Relaxed structures: Mn3Ge

A uniaxial stress strained Mn3Ge along [001]. Positive strain is tensile. The atoms and the rest of the lattice relaxed, so that the only stress is the imposed one.

Mn3Ge (Pm-3m), spin-polarized, relaxed in LAK (VASP) (doubtful):
{"group": "Pm-3m", "cell": {"a": 3.998}, "sites": [["Ge", "1a", 0, 0, 0], ["Mn", "3c", 0, 0.5, 0.5]]}

Mn3Ge (Pm-3m), spin-polarized, relaxed in SCAN+rVV10 (VASP):
{"group": "Pm-3m", "cell": {"a": 3.729}, "sites": [["Ge", "1a", 0, 0, 0], ["Mn", "3c", 0, 0.5, 0.5]]}

Mn3Ge (Pm-3m), -2.4% uniaxial strain along [001], spin-polarized, relaxed in r2SCAN (our DFT code):
{"group": "P4/mmm", "cell": {"a": 3.812, "c": 3.692}, "sites": [["Ge", "1a", 0, 0, 0], ["Mn", "1c", 0.5, 0.5, 0], ["Mn", "2e", 0, 0.5, 0.5]]}

Mn3Ge (Pm-3m), -2.4% uniaxial strain along [001], spin-polarized, relaxed in PBEsol (our DFT code):
{"group": "P4/mmm", "cell": {"a": 3.634, "c": 3.506}, "sites": [["Ge", "1a", 0, 0, 0], ["Mn", "1c", 0.5, 0.5, 0], ["Mn", "2e", 0, 0.5, 0.5]]}

Mn3Ge (Pm-3m), -2.4% uniaxial strain along [001], spin-polarized, relaxed in LAK (VASP) (doubtful):
{"group": "P4/mmm", "cell": {"a": 4.034, "c": 3.902}, "sites": [["Ge", "1a", 0, 0, 0], ["Mn", "1c", 0.5, 0.5, 0], ["Mn", "2e", 0, 0.5, 0.5]]}

Mn3Ge (Pm-3m), -2.4% uniaxial strain along [001], spin-polarized, relaxed in HSE06 (our DFT code) (doubtful):
{"group": "P4/mmm", "cell": {"a": 4.097, "c": 3.969}, "sites": [["Ge", "1a", 0, 0, 0], ["Mn", "1c", 0.5, 0.5, 0], ["Mn", "2e", 0, 0.5, 0.5]]}

Mn3Ge (Pm-3m), -1.2% uniaxial strain along [001], spin-polarized, relaxed in r2SCAN (our DFT code):
{"group": "P4/mmm", "cell": {"a": 3.797, "c": 3.738}, "sites": [["Ge", "1a", 0, 0, 0], ["Mn", "1c", 0.5, 0.5, 0], ["Mn", "2e", 0, 0.5, 0.5]]}

Mn3Ge (Pm-3m), -1.2% uniaxial strain along [001], spin-polarized, relaxed in PBEsol (our DFT code):
{"group": "P4/mmm", "cell": {"a": 3.612, "c": 3.549}, "sites": [["Ge", "1a", 0, 0, 0], ["Mn", "1c", 0.5, 0.5, 0], ["Mn", "2e", 0, 0.5, 0.5]]}

Mn3Ge (Pm-3m), -1.2% uniaxial strain along [001], spin-polarized, relaxed in LAK (VASP) (doubtful):
{"group": "P4/mmm", "cell": {"a": 4.018, "c": 3.95}, "sites": [["Ge", "1a", 0, 0, 0], ["Mn", "1c", 0.5, 0.5, 0], ["Mn", "2e", 0, 0.5, 0.5]]}

Mn3Ge (Pm-3m), -1.2% uniaxial strain along [001], spin-polarized, relaxed in HSE06 (our DFT code) (doubtful):
{"group": "P4/mmm", "cell": {"a": 4.082, "c": 4.018}, "sites": [["Ge", "1a", 0, 0, 0], ["Mn", "1c", 0.5, 0.5, 0], ["Mn", "2e", 0, 0.5, 0.5]]}

Mn3Ge (Pm-3m), +1.2% uniaxial strain along [001], spin-polarized, relaxed in r2SCAN (our DFT code):
{"group": "P4/mmm", "cell": {"a": 3.77, "c": 3.829}, "sites": [["Ge", "1a", 0, 0, 0], ["Mn", "1c", 0.5, 0.5, 0], ["Mn", "2e", 0, 0.5, 0.5]]}

Mn3Ge (Pm-3m), +1.2% uniaxial strain along [001], spin-polarized, relaxed in PBEsol (our DFT code):
{"group": "P4/mmm", "cell": {"a": 3.574, "c": 3.636}, "sites": [["Ge", "1a", 0, 0, 0], ["Mn", "1c", 0.5, 0.5, 0], ["Mn", "2e", 0, 0.5, 0.5]]}

Mn3Ge (Pm-3m), +1.2% uniaxial strain along [001], spin-polarized, relaxed in LAK (VASP) (doubtful):
{"group": "P4/mmm", "cell": {"a": 3.978, "c": 4.046}, "sites": [["Ge", "1a", 0, 0, 0], ["Mn", "1c", 0.5, 0.5, 0], ["Mn", "2e", 0, 0.5, 0.5]]}

Mn3Ge (Pm-3m), +1.2% uniaxial strain along [001], spin-polarized, relaxed in SCAN+rVV10 (VASP) (doubtful):
{"group": "P4/mmm", "cell": {"a": 3.6, "c": 3.773}, "sites": [["Ge", "1a", 0, 0, 0], ["Mn", "1c", 0.5, 0.5, 0], ["Mn", "2e", 0, 0.5, 0.5]]}

Mn3Ge (Pm-3m), +1.2% uniaxial strain along [001], spin-polarized, relaxed in HSE06 (our DFT code) (doubtful):
{"group": "P4/mmm", "cell": {"a": 4.051, "c": 4.116}, "sites": [["Ge", "1a", 0, 0, 0], ["Mn", "1c", 0.5, 0.5, 0], ["Mn", "2e", 0, 0.5, 0.5]]}

Mn3Ge (Pm-3m), +2.4% uniaxial strain along [001], spin-polarized, relaxed in r2SCAN (our DFT code):
{"group": "P4/mmm", "cell": {"a": 3.757, "c": 3.874}, "sites": [["Ge", "1a", 0, 0, 0], ["Mn", "1c", 0.5, 0.5, 0], ["Mn", "2e", 0, 0.5, 0.5]]}

Mn3Ge (Pm-3m), +2.4% uniaxial strain along [001], spin-polarized, relaxed in PBEsol (our DFT code):
{"group": "P4/mmm", "cell": {"a": 3.557, "c": 3.679}, "sites": [["Ge", "1a", 0, 0, 0], ["Mn", "1c", 0.5, 0.5, 0], ["Mn", "2e", 0, 0.5, 0.5]]}

Mn3Ge (Pm-3m), +2.4% uniaxial strain along [001], spin-polarized, relaxed in LAK (VASP) (doubtful):
{"group": "P4/mmm", "cell": {"a": 3.964, "c": 4.094}, "sites": [["Ge", "1a", 0, 0, 0], ["Mn", "1c", 0.5, 0.5, 0], ["Mn", "2e", 0, 0.5, 0.5]]}

Mn3Ge (Pm-3m), +2.4% uniaxial strain along [001], spin-polarized, relaxed in SCAN+rVV10 (VASP):
{"group": "P4/mmm", "cell": {"a": 3.697, "c": 3.818}, "sites": [["Ge", "1a", 0, 0, 0], ["Mn", "1c", 0.5, 0.5, 0], ["Mn", "2e", 0, 0.5, 0.5]]}

Mn3Ge (Pm-3m), +2.4% uniaxial strain along [001], spin-polarized, relaxed in HSE06 (our DFT code) (doubtful):
{"group": "P4/mmm", "cell": {"a": 4.038, "c": 4.164}, "sites": [["Ge", "1a", 0, 0, 0], ["Mn", "1c", 0.5, 0.5, 0], ["Mn", "2e", 0, 0.5, 0.5]]}

Mn3Ge (Pm-3m), +2.4% uniaxial strain along [001], other dimensions held, spin-polarized, relaxed in r2SCAN (our DFT code):
{"group": "P4/mmm", "cell": {"a": 3.783, "c": 3.874}, "sites": [["Ge", "1a", 0, 0, 0], ["Mn", "1c", 0.5, 0.5, 0], ["Mn", "2e", 0, 0.5, 0.5]]}

Mn3Ge (Pm-3m), +2.4% uniaxial strain along [001], other dimensions held, spin-polarized, relaxed in PBEsol (our DFT code):
{"group": "P4/mmm", "cell": {"a": 3.593, "c": 3.679}, "sites": [["Ge", "1a", 0, 0, 0], ["Mn", "1c", 0.5, 0.5, 0], ["Mn", "2e", 0, 0.5, 0.5]]}

Mn3Ge (Pm-3m), +2.4% uniaxial strain along [001], other dimensions held, spin-polarized, relaxed in LAK (VASP) (doubtful):
{"group": "P4/mmm", "cell": {"a": 3.998, "c": 4.094}, "sites": [["Ge", "1a", 0, 0, 0], ["Mn", "1c", 0.5, 0.5, 0], ["Mn", "2e", 0, 0.5, 0.5]]}

Mn3Ge (Pm-3m), +2.4% uniaxial strain along [001], other dimensions held, spin-polarized, relaxed in SCAN+rVV10 (VASP):
{"group": "P4/mmm", "cell": {"a": 3.728, "c": 3.818}, "sites": [["Ge", "1a", 0, 0, 0], ["Mn", "1c", 0.5, 0.5, 0], ["Mn", "2e", 0, 0.5, 0.5]]}

Mn3Ge (Pm-3m), +2.4% uniaxial strain along [001], other dimensions held, spin-polarized, relaxed in HSE06 (our DFT code) (doubtful):
{"group": "P4/mmm", "cell": {"a": 4.067, "c": 4.164}, "sites": [["Ge", "1a", 0, 0, 0], ["Mn", "1c", 0.5, 0.5, 0], ["Mn", "2e", 0, 0.5, 0.5]]}
